Relaxed structures: SrMgZnGa2

Biaxial strain was applied to SrMgZnGa2 in the (110) plane. Positive strain is tensile. The atoms and the rest of the lattice relaxed, so that the only stress is the imposed one.

SrMgZnGa2 (I-4m2), relaxed in rev-vdW-DF2 (VASP):
{"group": "I-4m2", "cell": {"a": 4.396, "c": 11.378}, "sites": [["Ga", "4e", 0, 0, 0.388], ["Mg", "2c", 0, 0.5, 0.25], ["Sr", "2a", 0, 0, 0], ["Zn", "2d", 0, 0.5, 0.75]]}

SrMgZnGa2 (I-4m2), relaxed in r2SCAN+SOC (our DFT code):
{"group": "I-4m2", "cell": {"a": 4.4, "c": 11.31}, "sites": [["Ga", "4e", 0, 0, 0.388], ["Mg", "2c", 0, 0.5, 0.25], ["Sr", "2a", 0, 0, 0], ["Zn", "2d", 0, 0.5, 0.75]]}

SrMgZnGa2 (I-4m2), relaxed in mBEEF (VASP):
{"group": "I-4m2", "cell": {"a": 4.416, "c": 11.364}, "sites": [["Ga", "4e", 0, 0, 0.3883], ["Mg", "2c", 0, 0.5, 0.25], ["Sr", "2a", 0, 0, 0], ["Zn", "2d", 0, 0.5, 0.75]]}

SrMgZnGa2 (I-4m2), relaxed in vdW-DF-cx (SIESTA):
{"group": "I-4m2", "cell": {"a": 4.376, "c": 11.402}, "sites": [["Ga", "4e", 0, 0, 0.3888], ["Mg", "2c", 0, 0.5, 0.25], ["Sr", "2a", 0, 0, 0], ["Zn", "2d", 0, 0.5, 0.75]]}

SrMgZnGa2 (I-4m2), -0.75% biaxial strain in the (110) plane, relaxed in r2SCAN (our DFT code):
{"group": "F222", "cell": {"a": 6.175, "b": 6.252, "c": 11.228}, "sites": [["Ga", "8g", 0, 0, 0.3877], ["Mg", "4d", 0.25, 0.25, 0.75], ["Sr", "4a", 0, 0, 0], ["Zn", "4c", 0.25, 0.25, 0.25]]}

SrMgZnGa2 (I-4m2), -0.75% biaxial strain in the (110) plane, relaxed in PBEsol (our DFT code):
{"group": "F222", "cell": {"a": 6.119, "b": 6.196, "c": 11.181}, "sites": [["Ga", "8g", 0, 0, 0.3881], ["Mg", "4d", 0.25, 0.25, 0.75], ["Sr", "4a", 0, 0, 0], ["Zn", "4c", 0.25, 0.25, 0.25]]}

SrMgZnGa2 (I-4m2), -0.75% biaxial strain in the (110) plane, relaxed in rev-vdW-DF2 (VASP):
{"group": "F222", "cell": {"a": 6.171, "b": 6.249, "c": 11.292}, "sites": [["Ga", "8g", 0, 0, 0.3879], ["Mg", "4d", 0.25, 0.25, 0.75], ["Sr", "4a", 0, 0, 0], ["Zn", "4c", 0.25, 0.25, 0.25]]}

SrMgZnGa2 (I-4m2), -0.75% biaxial strain in the (110) plane, relaxed in r2SCAN+SOC (our DFT code):
{"group": "F222", "cell": {"a": 6.175, "b": 6.252, "c": 11.225}, "sites": [["Ga", "8g", 0, 0, 0.3878], ["Mg", "4d", 0.25, 0.25, 0.75], ["Sr", "4a", 0, 0, 0], ["Zn", "4c", 0.25, 0.25, 0.25]]}

SrMgZnGa2 (I-4m2), -0.75% biaxial strain in the (110) plane, relaxed in mBEEF (VASP):
{"group": "F222", "cell": {"a": 6.171, "b": 6.258, "c": 11.252}, "sites": [["Ga", "8g", 0, 0, 0.389], ["Mg", "4d", 0.25, 0.25, 0.75], ["Sr", "4a", 0, 0, 0], ["Zn", "4c", 0.25, 0.25, 0.25]]}

SrMgZnGa2 (I-4m2), -0.75% biaxial strain in the (110) plane, relaxed in HSE06 (our DFT code):
{"group": "F222", "cell": {"a": 6.245, "b": 6.323, "c": 11.278}, "sites": [["Ga", "8g", 0, 0, 0.3889], ["Mg", "4d", 0.25, 0.25, 0.75], ["Sr", "4a", 0, 0, 0], ["Zn", "4c", 0.25, 0.25, 0.25]]}

SrMgZnGa2 (I-4m2), -0.75% biaxial strain in the (110) plane, relaxed in HISS (our DFT code):
{"group": "F222", "cell": {"a": 6.226, "b": 6.304, "c": 11.235}, "sites": [["Ga", "8g", 0, 0, 0.3893], ["Mg", "4d", 0.25, 0.25, 0.75], ["Sr", "4a", 0, 0, 0], ["Zn", "4c", 0.25, 0.25, 0.25]]}

SrMgZnGa2 (I-4m2), +0.75% biaxial strain in the (110) plane, relaxed in r2SCAN (our DFT code):
{"group": "F222", "cell": {"a": 6.193, "b": 6.268, "c": 11.398}, "sites": [["Ga", "8g", 0, 0, 0.3881], ["Mg", "4c", 0.25, 0.25, 0.25], ["Sr", "4a", 0, 0, 0], ["Zn", "4d", 0.25, 0.25, 0.75]]}

SrMgZnGa2 (I-4m2), +0.75% biaxial strain in the (110) plane, relaxed in PBEsol (our DFT code):
{"group": "F222", "cell": {"a": 6.135, "b": 6.211, "c": 11.35}, "sites": [["Ga", "8g", 0, 0, 0.3885], ["Mg", "4c", 0.25, 0.25, 0.25], ["Sr", "4a", 0, 0, 0], ["Zn", "4d", 0.25, 0.25, 0.75]]}

SrMgZnGa2 (I-4m2), +0.75% biaxial strain in the (110) plane, relaxed in rev-vdW-DF2 (VASP):
{"group": "F222", "cell": {"a": 6.187, "b": 6.264, "c": 11.462}, "sites": [["Ga", "8g", 0, 0, 0.3882], ["Mg", "4c", 0.25, 0.25, 0.25], ["Sr", "4a", 0, 0, 0], ["Zn", "4d", 0.25, 0.25, 0.75]]}

SrMgZnGa2 (I-4m2), +0.75% biaxial strain in the (110) plane, relaxed in r2SCAN+SOC (our DFT code):
{"group": "F222", "cell": {"a": 6.193, "b": 6.269, "c": 11.395}, "sites": [["Ga", "8g", 0, 0, 0.3881], ["Mg", "4c", 0.25, 0.25, 0.25], ["Sr", "4a", 0, 0, 0], ["Zn", "4d", 0.25, 0.25, 0.75]]}

SrMgZnGa2 (I-4m2), +0.75% biaxial strain in the (110) plane, relaxed in mBEEF (VASP):
{"group": "F222", "cell": {"a": 6.183, "b": 6.265, "c": 11.422}, "sites": [["Ga", "8g", 0, 0, 0.3886], ["Mg", "4c", 0.25, 0.25, 0.25], ["Sr", "4a", 0, 0, 0], ["Zn", "4d", 0.25, 0.25, 0.75]]}

SrMgZnGa2 (I-4m2), +0.75% biaxial strain in the (110) plane, relaxed in HSE06 (our DFT code):
{"group": "F222", "cell": {"a": 6.261, "b": 6.339, "c": 11.448}, "sites": [["Ga", "8g", 0, 0, 0.3894], ["Mg", "4c", 0.25, 0.25, 0.25], ["Sr", "4a", 0, 0, 0], ["Zn", "4d", 0.25, 0.25, 0.75]]}

SrMgZnGa2 (I-4m2), +0.75% biaxial strain in the (110) plane, relaxed in HISS (our DFT code):
{"group": "F222", "cell": {"a": 6.244, "b": 6.32, "c": 11.405}, "sites": [["Ga", "8g", 0, 0, 0.3897], ["Mg", "4c", 0.25, 0.25, 0.25], ["Sr", "4a", 0, 0, 0], ["Zn", "4d", 0.25, 0.25, 0.75]]}

SrMgZnGa2 (I-4m2), +1.5% biaxial strain in the (110) plane, relaxed in r2SCAN (our DFT code):
{"group": "F222", "cell": {"a": 6.166, "b": 6.315, "c": 11.483}, "sites": [["Ga", "8g", 0, 0, 0.3882], ["Mg", "4c", 0.25, 0.25, 0.25], ["Sr", "4a", 0, 0, 0], ["Zn", "4d", 0.25, 0.25, 0.75]]}

SrMgZnGa2 (I-4m2), +1.5% biaxial strain in the (110) plane, relaxed in PBEsol (our DFT code):
{"group": "F222", "cell": {"a": 6.108, "b": 6.257, "c": 11.435}, "sites": [["Ga", "8g", 0, 0, 0.3886], ["Mg", "4c", 0.25, 0.25, 0.25], ["Sr", "4a", 0, 0, 0], ["Zn", "4d", 0.25, 0.25, 0.75]]}

SrMgZnGa2 (I-4m2), +1.5% biaxial strain in the (110) plane, relaxed in rev-vdW-DF2 (VASP):
{"group": "F222", "cell": {"a": 6.158, "b": 6.311, "c": 11.548}, "sites": [["Ga", "8g", 0, 0, 0.3883], ["Mg", "4c", 0.25, 0.25, 0.25], ["Sr", "4a", 0, 0, 0], ["Zn", "4d", 0.25, 0.25, 0.75]]}

SrMgZnGa2 (I-4m2), +1.5% biaxial strain in the (110) plane, relaxed in r2SCAN+SOC (our DFT code):
{"group": "F222", "cell": {"a": 6.166, "b": 6.315, "c": 11.48}, "sites": [["Ga", "8g", 0, 0, 0.3883], ["Mg", "4c", 0.25, 0.25, 0.25], ["Sr", "4a", 0, 0, 0], ["Zn", "4d", 0.25, 0.25, 0.75]]}

SrMgZnGa2 (I-4m2), +1.5% biaxial strain in the (110) plane, relaxed in mBEEF (VASP):
{"group": "F222", "cell": {"a": 6.208, "b": 6.311, "c": 11.507}, "sites": [["Ga", "8g", 0, 0, 0.3874], ["Mg", "4c", 0.25, 0.25, 0.25], ["Sr", "4a", 0, 0, 0], ["Zn", "4d", 0.25, 0.25, 0.75]]}

SrMgZnGa2 (I-4m2), +1.5% biaxial strain in the (110) plane, relaxed in HSE06 (our DFT code):
{"group": "F222", "cell": {"a": 6.23, "b": 6.387, "c": 11.533}, "sites": [["Ga", "8g", 0, 0, 0.3895], ["Mg", "4c", 0.25, 0.25, 0.25], ["Sr", "4a", 0, 0, 0], ["Zn", "4d", 0.25, 0.25, 0.75]]}

SrMgZnGa2 (I-4m2), +1.5% biaxial strain in the (110) plane, relaxed in HISS (our DFT code):
{"group": "F222", "cell": {"a": 6.214, "b": 6.367, "c": 11.49}, "sites": [["Ga", "8g", 0, 0, 0.3898], ["Mg", "4c", 0.25, 0.25, 0.25], ["Sr", "4a", 0, 0, 0], ["Zn", "4d", 0.25, 0.25, 0.75]]}

SrMgZnGa2 (I-4m2), +1.5% biaxial strain in the (110) plane, relaxed in vdW-DF-cx (SIESTA):
{"group": "F222", "cell": {"a": 6.135, "b": 6.281, "c": 11.574}, "sites": [["Ga", "8g", 0, 0, 0.3892], ["Mg", "4c", 0.25, 0.25, 0.25], ["Sr", "4a", 0, 0, 0], ["Zn", "4d", 0.25, 0.25, 0.75]]}

SrMgZnGa2 (I-4m2), +1.5% biaxial strain in the (110) plane, other dimensions held, relaxed in r2SCAN (our DFT code):
{"group": "F222", "cell": {"a": 6.222, "b": 6.315, "c": 11.483}, "sites": [["Ga", "8g", 0, 0, 0.3881], ["Mg", "4c", 0.25, 0.25, 0.25], ["Sr", "4a", 0, 0, 0], ["Zn", "4d", 0.25, 0.25, 0.75]]}

SrMgZnGa2 (I-4m2), +1.5% biaxial strain in the (110) plane, other dimensions held, relaxed in PBEsol (our DFT code):
{"group": "F222", "cell": {"a": 6.165, "b": 6.257, "c": 11.435}, "sites": [["Ga", "8g", 0, 0, 0.3885], ["Mg", "4c", 0.25, 0.25, 0.25], ["Sr", "4a", 0, 0, 0], ["Zn", "4d", 0.25, 0.25, 0.75]]}

SrMgZnGa2 (I-4m2), +1.5% biaxial strain in the (110) plane, other dimensions held, relaxed in rev-vdW-DF2 (VASP):
{"group": "F222", "cell": {"a": 6.218, "b": 6.311, "c": 11.548}, "sites": [["Ga", "8g", 0, 0, 0.3881], ["Mg", "4c", 0.25, 0.25, 0.25], ["Sr", "4a", 0, 0, 0], ["Zn", "4d", 0.25, 0.25, 0.75]]}

SrMgZnGa2 (I-4m2), +1.5% biaxial strain in the (110) plane, other dimensions held, relaxed in r2SCAN+SOC (our DFT code):
{"group": "F222", "cell": {"a": 6.222, "b": 6.315, "c": 11.48}, "sites": [["Ga", "8g", 0, 0, 0.3881], ["Mg", "4c", 0.25, 0.25, 0.25], ["Sr", "4a", 0, 0, 0], ["Zn", "4d", 0.25, 0.25, 0.75]]}

SrMgZnGa2 (I-4m2), +1.5% biaxial strain in the (110) plane, other dimensions held, relaxed in mBEEF (VASP):
{"group": "F222", "cell": {"a": 6.218, "b": 6.311, "c": 11.507}, "sites": [["Ga", "8g", 0, 0, 0.3874], ["Mg", "4c", 0.25, 0.25, 0.25], ["Sr", "4a", 0, 0, 0], ["Zn", "4d", 0.25, 0.25, 0.75]]}

SrMgZnGa2 (I-4m2), +1.5% biaxial strain in the (110) plane, other dimensions held, relaxed in HSE06 (our DFT code):
{"group": "F222", "cell": {"a": 6.292, "b": 6.387, "c": 11.533}, "sites": [["Ga", "8g", 0, 0, 0.3894], ["Mg", "4c", 0.25, 0.25, 0.25], ["Sr", "4a", 0, 0, 0], ["Zn", "4d", 0.25, 0.25, 0.75]]}

SrMgZnGa2 (I-4m2), +1.5% biaxial strain in the (110) plane, other dimensions held, relaxed in HISS (our DFT code):
{"group": "F222", "cell": {"a": 6.273, "b": 6.367, "c": 11.49}, "sites": [["Ga", "8g", 0, 0, 0.3898], ["Mg", "4c", 0.25, 0.25, 0.25], ["Sr", "4a", 0, 0, 0], ["Zn", "4d", 0.25, 0.25, 0.75]]}
